Relaxed structures: Ga3ScAl2N6

The amount of Pb in Ga3ScAl2N6 was varied, by putting it in place of one Ga atom in cells of 36 and 24 atoms. In each cell the atoms and the lattice relaxed.

Ga3ScAl2N6 (P31m), relaxed in PBE (VASP):
{"group": "P31m", "cell": {"a": 5.63, "c": 5.157}, "sites": [["Al", "2b", "1/3", "2/3", 0.5048], ["Ga", "3c", 0, 0.6579, 0.0009], ["N", "1a", 0, 0, 0.0998], ["N", "2b", "1/3", "2/3", 0.1338], ["N", "3c", 0, 0.6379, 0.6184], ["Sc", "1a", 0, 0, 0.5151]]}

Pb substituting for Ga in Ga3ScAl2N6 (P31m), 11.1% Pb, spin-polarized, relaxed in PBE (VASP):
36
Lattice="4.9253 -2.8405 5.2282 4.9164 2.8385 -5.221 0.0027 5.6857 5.2282" pbc="T T T"
Sc 4.885 2.82 -2.567
N 4.908 2.834 -0.447
Ga 4.953 0.881 0.014
Pb 1.652 0.954 -0.02
Ga 8.134 0.952 -0.008
Ga 3.24 3.849 0.014
Ga 6.61 3.816 0.004
Ga 4.892 6.569 -0.008
N 4.9 0.788 1.987
N 8.089 1.031 1.968
N 3.132 3.85 1.987
N 6.704 3.871 2.009
N 4.937 6.49 1.968
N 1.753 1.012 2.308
Al 6.568 0.042 2.533
Al 3.321 5.667 2.533
Sc 4.923 2.842 2.56
Al 8.209 2.837 2.588
Al 6.562 5.691 2.588
Al 3.298 -0.016 2.664
Al 1.636 2.864 2.664
N 6.565 0.246 4.42
N 3.495 5.562 4.42
N 8.206 2.835 4.525
N 6.558 5.689 4.525
N 3.309 -0.011 4.574
N 1.645 2.871 4.574
N 4.926 2.844 4.748
Ga 4.922 0.922 5.234
Ga 3.26 3.802 5.234
Ga 6.623 3.824 5.217
N 4.941 0.758 7.21
N 3.127 3.9 7.21
N 6.732 3.887 7.234
Sc 4.901 2.83 7.64
N 4.694 2.71 9.729

Pb substituting for Ga in Ga3ScAl2N6 (P31m), 16.7% Pb, spin-polarized, relaxed in PBE (VASP):
24
Lattice="4.952 -2.8637 0.0015 -4.9481 -2.8568 -0.0031 -0.0049 -0.0028 -10.4939" pbc="T T T"
Ga -1.695 -4.724 -10.493
Ga 0.013 -1.97 -10.491
Ga -3.23 -1.865 -10.487
N -1.794 -4.671 -8.552
N 0.01 -2.082 -8.55
N -3.131 -1.808 -8.457
Sc -0.035 -0.02 -8.061
Al -1.602 -2.88 -7.943
Al 1.656 -2.811 -7.941
N -1.423 -3.015 -6.044
N 1.629 -2.588 -6.043
N -0.283 -0.163 -5.947
Pb -3.296 -1.903 -5.323
Ga -0.015 -1.954 -5.244
Ga 3.252 -1.9 -5.242
N 0 -2.064 -3.229
N 3.164 -1.832 -3.228
N -3.188 -1.84 -2.978
Al -1.635 -2.874 -2.594
Al 1.645 -2.843 -2.593
Sc -0.026 -0.015 -2.574
N -1.621 -2.857 -0.678
N 1.667 -2.839 -0.676
N -4.937 -2.85 -0.45
